Relaxed structures: Ca2BiAs

In Ca2BiAs, one Bi atom in 8 was replaced by Sn or Pb. All runs used one cell of 32 atoms, in which the atoms and the lattice relaxed.

Ca2BiAs (P4/mmm), relaxed in OFR2 (VASP):
{"group": "P4/mmm", "cell": {"a": 3.551, "c": 8.336}, "sites": [["As", "1d", 0.5, 0.5, 0.5], ["Bi", "1c", 0.5, 0.5, 0], ["Ca", "2g", 0, 0, 0.2903]]}

Ca2BiAs (P4/mmm), relaxed in r2SCAN+SOC (our DFT code):
{"group": "P4/mmm", "cell": {"a": 3.609, "c": 8.333}, "sites": [["As", "1d", 0.5, 0.5, 0.5], ["Bi", "1c", 0.5, 0.5, 0], ["Ca", "2g", 0, 0, 0.2903]]}

Ca2BiAs (P4/mmm), relaxed in HSE06 (our DFT code):
{"group": "P4/mmm", "cell": {"a": 3.587, "c": 8.458}, "sites": [["As", "1d", 0.5, 0.5, 0.5], ["Bi", "1c", 0.5, 0.5, 0], ["Ca", "2g", 0, 0, 0.2915]]}

Ca2BiAs (P4/mmm), relaxed in optB88-vdW (CP2K):
{"group": "P4/mmm", "cell": {"a": 3.622, "c": 8.465}, "sites": [["As", "1d", 0.5, 0.5, 0.5], ["Bi", "1c", 0.5, 0.5, 0], ["Ca", "2g", 0, 0, 0.2921]]}

Sn substituting for Bi in Ca2BiAs (P4/mmm), 1 in 8, relaxed in r2SCAN (our DFT code):
{"group": "I4/mmm", "cell": {"a": 10.101, "c": 16.884}, "sites": [["As", "4d", 0, 0.5, 0.25], ["As", "4e", 0, 0, 0.2532], ["As", "8f", 0.25, 0.25, 0.25], ["Bi", "2b", 0, 0, 0.5], ["Bi", "4c", 0, 0.5, 0], ["Bi", "8h", 0.2443, 0.2443, 0], ["Ca", "16n", 0, 0.2471, 0.1466], ["Ca", "16n", 0, 0.2511, 0.3556], ["Sn", "2a", 0, 0, 0]]}

Sn substituting for Bi in Ca2BiAs (P4/mmm), 1 in 8, relaxed in PBEsol (our DFT code):
{"group": "I4/mmm", "cell": {"a": 9.983, "c": 16.726}, "sites": [["As", "4d", 0, 0.5, 0.25], ["As", "4e", 0, 0, 0.253], ["As", "8f", 0.25, 0.25, 0.25], ["Bi", "2b", 0, 0, 0.5], ["Bi", "4c", 0, 0.5, 0], ["Bi", "8h", 0.245, 0.245, 0], ["Ca", "16n", 0, 0.2471, 0.1455], ["Ca", "16n", 0, 0.2511, 0.3562], ["Sn", "2a", 0, 0, 0]]}

Sn substituting for Bi in Ca2BiAs (P4/mmm), 1 in 8, relaxed in OFR2 (VASP):
{"group": "I4/mmm", "cell": {"a": 10.004, "c": 16.711}, "sites": [["As", "4d", 0, 0.5, 0.25], ["As", "4e", 0, 0, 0.2534], ["As", "8f", 0.25, 0.25, 0.25], ["Bi", "2b", 0, 0, 0.5], ["Bi", "4c", 0, 0.5, 0], ["Bi", "8h", 0.2444, 0.2444, 0], ["Ca", "16n", 0, 0.247, 0.1459], ["Ca", "16n", 0, 0.2512, 0.3564], ["Sn", "2a", 0, 0, 0]]}

Sn substituting for Bi in Ca2BiAs (P4/mmm), 1 in 8, relaxed in r2SCAN+SOC (our DFT code):
{"group": "I4/mmm", "cell": {"a": 10.185, "c": 16.679}, "sites": [["As", "4d", 0, 0.5, 0.25], ["As", "4e", 0, 0, 0.2546], ["As", "8f", 0.25, 0.25, 0.25], ["Bi", "2b", 0, 0, 0.5], ["Bi", "4c", 0, 0.5, 0], ["Bi", "8h", 0.2383, 0.2383, 0], ["Ca", "16n", 0, 0.2475, 0.1482], ["Ca", "16n", 0, 0.2512, 0.3576], ["Sn", "2a", 0, 0, 0]]}

Sn substituting for Bi in Ca2BiAs (P4/mmm), 1 in 8, relaxed in HSE06 (our DFT code):
{"group": "I4/mmm", "cell": {"a": 10.108, "c": 16.95}, "sites": [["As", "4d", 0, 0.5, 0.25], ["As", "4e", 0, 0, 0.2532], ["As", "8f", 0.25, 0.25, 0.25], ["Bi", "2b", 0, 0, 0.5], ["Bi", "4c", 0, 0.5, 0], ["Bi", "8h", 0.245, 0.245, 0], ["Ca", "16n", 0, 0.2471, 0.1465], ["Ca", "16n", 0, 0.2511, 0.3555], ["Sn", "2a", 0, 0, 0]]}

Sn substituting for Bi in Ca2BiAs (P4/mmm), 1 in 8, relaxed in optB88-vdW (CP2K):
{"group": "I4/mmm", "cell": {"a": 10.216, "c": 16.943}, "sites": [["As", "4d", 0, 0.5, 0.25], ["As", "4e", 0, 0, 0.253], ["As", "8f", 0.25, 0.25, 0.25], ["Bi", "2b", 0, 0, 0.5], ["Bi", "4c", 0, 0.5, 0], ["Bi", "8h", 0.2448, 0.2448, 0], ["Ca", "16n", 0, 0.2474, 0.1468], ["Ca", "16n", 0, 0.2511, 0.3553], ["Sn", "2a", 0, 0, 0]]}

Pb substituting for Bi in Ca2BiAs (P4/mmm), 1 in 8, relaxed in r2SCAN (our DFT code):
{"group": "I4/mmm", "cell": {"a": 10.116, "c": 16.905}, "sites": [["As", "4d", 0, 0.5, 0.25], ["As", "4e", 0, 0, 0.2528], ["As", "8f", 0.25, 0.25, 0.25], ["Bi", "2b", 0, 0, 0.5], ["Bi", "4c", 0, 0.5, 0], ["Bi", "8h", 0.246, 0.246, 0], ["Ca", "16n", 0, 0.2485, 0.1473], ["Ca", "16n", 0, 0.2509, 0.3554], ["Pb", "2a", 0, 0, 0]]}

Pb substituting for Bi in Ca2BiAs (P4/mmm), 1 in 8, relaxed in PBEsol (our DFT code):
{"group": "I4/mmm", "cell": {"a": 9.999, "c": 16.747}, "sites": [["As", "4d", 0, 0.5, 0.25], ["As", "4e", 0, 0, 0.2526], ["As", "8f", 0.25, 0.25, 0.25], ["Bi", "2b", 0, 0, 0.5], ["Bi", "4c", 0, 0.5, 0], ["Bi", "8h", 0.2467, 0.2467, 0], ["Ca", "16n", 0, 0.2486, 0.1463], ["Ca", "16n", 0, 0.2508, 0.356], ["Pb", "2a", 0, 0, 0]]}

Pb substituting for Bi in Ca2BiAs (P4/mmm), 1 in 8, relaxed in OFR2 (VASP):
{"group": "I4/mmm", "cell": {"a": 10.02, "c": 16.729}, "sites": [["As", "4d", 0, 0.5, 0.25], ["As", "4e", 0, 0, 0.253], ["As", "8f", 0.25, 0.25, 0.25], ["Bi", "2b", 0, 0, 0.5], ["Bi", "4c", 0, 0.5, 0], ["Bi", "8h", 0.246, 0.246, 0], ["Ca", "16n", 0, 0.2485, 0.1467], ["Ca", "16n", 0, 0.2509, 0.3561], ["Pb", "2a", 0, 0, 0]]}

Pb substituting for Bi in Ca2BiAs (P4/mmm), 1 in 8, relaxed in r2SCAN+SOC (our DFT code):
{"group": "I4/mmm", "cell": {"a": 10.225, "c": 16.627}, "sites": [["As", "4d", 0, 0.5, 0.25], ["As", "4e", 0, 0, 0.2521], ["As", "8f", 0.25, 0.25, 0.25], ["Bi", "2b", 0, 0, 0.5], ["Bi", "4c", 0, 0.5, 0], ["Bi", "8h", 0.2406, 0.2406, 0], ["Ca", "16n", 0, 0.2505, 0.1485], ["Ca", "16n", 0, 0.2507, 0.3568], ["Pb", "2a", 0, 0, 0]]}

Pb substituting for Bi in Ca2BiAs (P4/mmm), 1 in 8, relaxed in HSE06 (our DFT code):
{"group": "I4/mmm", "cell": {"a": 10.124, "c": 16.975}, "sites": [["As", "4d", 0, 0.5, 0.25], ["As", "4e", 0, 0, 0.2529], ["As", "8f", 0.25, 0.25, 0.25], ["Bi", "2b", 0, 0, 0.5], ["Bi", "4c", 0, 0.5, 0], ["Bi", "8h", 0.2468, 0.2468, 0], ["Ca", "16n", 0, 0.2486, 0.1472], ["Ca", "16n", 0, 0.2509, 0.3553], ["Pb", "2a", 0, 0, 0]]}

Pb substituting for Bi in Ca2BiAs (P4/mmm), 1 in 8, relaxed in optB88-vdW (CP2K):
{"group": "I4/mmm", "cell": {"a": 10.238, "c": 16.948}, "sites": [["As", "4d", 0, 0.5, 0.25], ["As", "4e", 0, 0, 0.2526], ["As", "8f", 0.25, 0.25, 0.25], ["Bi", "2b", 0, 0, 0.5], ["Bi", "4c", 0, 0.5, 0], ["Bi", "8h", 0.2452, 0.2452, 0], ["Ca", "16n", 0, 0.2493, 0.148], ["Ca", "16n", 0, 0.2508, 0.3554], ["Pb", "2a", 0, 0, 0]]}
